Relaxed structures: In5P3As2

One point defect at a time was put into In5P3As2: P vacancy (site 1 of 3); P vacancy (site 2 of 3). The perfect cell has 30 atoms. Its lattice was held, and the atoms relaxed.

In5P3As2 (Cm), relaxed in r2SCAN (VASP):
{"group": "Cm", "cell": {"a": 14.039, "b": 4.234, "c": 10.365, "beta": 119.54}, "sites": [["As", "2a", 0.2981, 0.5, 0.4454], ["As", "2a", 0.4009, 0, 0.8534], ["In", "2a", 0.0055, 0, 0.0091], ["In", "2a", 0.096, 0.5, 0.4006], ["In", "2a", 0.1961, 0, 0.7979], ["In", "2a", 0.2999, 0.5, 0.1921], ["In", "2a", 0.4027, 0, 0.6005], ["P", "2a", 0.0002, 0, 0.2527], ["P", "2a", 0.1001, 0.5, 0.6504], ["P", "2a", 0.2005, 0, 0.0479]]}

A neutral P vacancy (site 1 of 3) in In5P3As2 (Cm), 30-atom cell, relaxed in r2SCAN (VASP):
29
Lattice="7.0193 -6.3514 -0.0022 7.0193 6.3514 -0.0022 -5.1078 0 9.0195" pbc="T T T"
As 7.583 0 1.347
As 7.821 -4.273 1.375
As 7.821 4.273 1.375
In 10.202 0 1.809
In 3.466 -2.025 1.945
In 3.466 2.025 1.945
P 3.868 -4.274 3.151
P 3.868 4.274 3.151
In 5.662 0 3.277
In 6.39 -4.186 3.604
In 6.39 4.186 3.604
As 6.91 -1.945 4.863
As 6.91 1.945 4.863
As -0.009 0 4.983
In 2.525 -4.32 5.33
In 2.525 4.32 5.33
In 2.449 0 5.781
P 3.22 -2.208 6.711
P 3.22 2.208 6.711
P -3.821 0 6.767
In 5.755 -2.118 7.229
In 5.755 2.118 7.229
In -1.295 0 7.324
P -0.6 -2.141 8.585
P 6.348 0 8.582
P -0.6 2.141 8.585
In 1.951 -2.158 8.963
In 8.909 0 8.99
In 1.951 2.158 8.963

A neutral P vacancy (site 1 of 3) in In5P3As2 (Cm), 30-atom cell, relaxed in PBEsol (GPAW):
29
Lattice="6.9784 -6.3166 -0.0031 6.9784 6.3166 -0.0031 -5.0792 0 8.9655" pbc="T T T"
As 7.776 -4.247 1.36
As 7.524 0 1.371
As 7.776 4.247 1.36
In 10.14 0 1.807
In 3.437 -1.995 1.94
In 3.437 1.995 1.94
P 3.844 -4.238 3.129
P 3.844 4.238 3.129
In 5.585 0 3.274
In 6.352 -4.155 3.58
In 6.352 4.155 3.58
As 6.866 -1.918 4.832
As 6.866 1.918 4.832
As 0 0 4.941
In 2.514 -4.299 5.301
In 2.514 4.299 5.301
In 2.478 0 5.678
P 3.203 -2.197 6.665
P -3.791 0 6.73
P 3.203 2.197 6.665
In 5.719 -2.112 7.191
In 5.719 2.112 7.191
In -1.272 0 7.276
P -0.595 -2.125 8.544
P 6.3 0 8.534
P -0.595 2.125 8.544
In 1.943 -2.13 8.903
In 8.849 0 8.931
In 1.943 2.13 8.903

A neutral P vacancy (site 2 of 3) in In5P3As2 (Cm), 30-atom cell, spin-polarized, relaxed in r2SCAN (VASP):
29
Lattice="7.0193 -6.3514 -0.0022 7.0193 6.3514 -0.0022 -5.1078 0 9.0195" pbc="T T T"
As 7.601 -4.264 1.305
As 7.745 0 1.291
As 7.601 4.264 1.305
In 10.412 0 1.542
In 3.214 -2.083 1.819
In 3.214 2.083 1.819
P 3.814 -4.257 3.077
P 3.814 4.257 3.077
P 3.857 0 3.173
In 6.316 -4.211 3.615
In 6.408 0 3.605
In 6.316 4.211 3.615
As -0.021 0 5.006
As 7.024 -2.108 5.063
As 7.024 2.108 5.063
In 2.635 -4.243 5.375
In 2.613 0 5.43
In 2.635 4.243 5.375
P 3.26 -2.111 6.75
P 3.26 2.111 6.75
P 10.141 0 6.764
In -1.37 0 7.288
In 5.775 -2.024 7.435
In 5.775 2.024 7.435
P -0.655 -2.098 8.6
P -0.655 2.098 8.6
In 1.89 -2.11 8.928
In 8.617 0 8.901
In 1.89 2.11 8.928

A neutral P vacancy (site 2 of 3) in In5P3As2 (Cm), 30-atom cell, spin-polarized, relaxed in PBEsol (GPAW):
29
Lattice="6.9784 -6.3166 -0.0031 6.9784 6.3166 -0.0031 -5.0792 0 8.9655" pbc="T T T"
As 7.55 -4.252 1.291
As 7.716 0 1.282
As 7.55 4.252 1.291
In 10.38 0 1.5
In 3.194 -2.066 1.805
In 3.194 2.066 1.805
P 3.786 -4.236 3.047
P 3.786 4.236 3.047
P 3.845 0 3.155
In 6.273 -4.181 3.591
In 6.386 0 3.586
In 6.273 4.181 3.591
As 6.989 -2.097 5.045
As -0.029 0 4.975
As 6.989 2.097 5.045
In 2.633 -4.223 5.343
In 2.633 4.223 5.343
In 2.594 0 5.395
P 3.25 -2.095 6.71
P 10.067 0 6.74
P 3.25 2.095 6.71
In -1.371 0 7.249
In 5.745 -1.977 7.404
In 5.745 1.977 7.404
P -0.653 -2.101 8.543
P -0.653 2.101 8.543
In 8.495 0 8.839
In 1.879 -2.1 8.874
In 1.879 2.1 8.874
